Relaxed structures: NaAgSe

One point defect at a time was put into NaAgSe: Na vacancy; Ag-on-Na antisite; Li interstitial. The perfect cell has 24 atoms. Its lattice was held, and the atoms relaxed.

A neutral Na vacancy in NaAgSe (P4/nmm), 24-atom cell, relaxed in LDA (VASP):
{"group": "I4mm", "cell": {"a": 8.263, "c": 14.191}, "sites": [["Ag", "8d", 0, 0.2466, 0.2471], ["Ag", "8d", 0, 0.2482, 0.7496], ["Na", "2a", 0, 0, 0.5802], ["Na", "4b", 0, 0.5, 0.0795], ["Na", "8c", 0.2457, 0.2457, 0.9228], ["Se", "2a", 0, 0, 0.3747], ["Se", "2a", 0, 0, 0.874], ["Se", "4b", 0, 0.5, 0.3727], ["Se", "8c", 0.2497, 0.2497, 0.6272]]}

A neutral Ag-on-Na antisite in NaAgSe (P4/nmm), 24-atom cell, relaxed in LDA (VASP):
{"group": "I4mm", "cell": {"a": 8.263, "c": 14.191}, "sites": [["Ag", "2a", 0, 0, 0.0903], ["Ag", "8d", 0, 0.2462, 0.2473], ["Ag", "8d", 0, 0.247, 0.751], ["Na", "2a", 0, 0, 0.5791], ["Na", "4b", 0, 0.5, 0.0782], ["Na", "8c", 0.2487, 0.2487, 0.9204], ["Se", "2a", 0, 0, 0.3766], ["Se", "2a", 0, 0, 0.8855], ["Se", "4b", 0, 0.5, 0.3718], ["Se", "8c", 0.2496, 0.2496, 0.6233]]}

A neutral Li interstitial in NaAgSe (P4/nmm), 24-atom cell, relaxed in LDA (VASP):
{"group": "I-4m2", "cell": {"a": 8.263, "c": 14.191}, "sites": [["Ag", "2c", 0, 0.5, 0.25], ["Ag", "2d", 0, 0.5, 0.75], ["Ag", "4e", 0, 0, 0.2418], ["Ag", "8h", 0.2428, 0.2572, 0.25], ["Li", "2a", 0, 0, 0], ["Na", "8i", 0, 0.2495, 0.422], ["Na", "8i", 0, 0.2815, 0.9107], ["Se", "8i", 0, 0.2414, 0.629], ["Se", "8i", 0, 0.2459, 0.114]]}
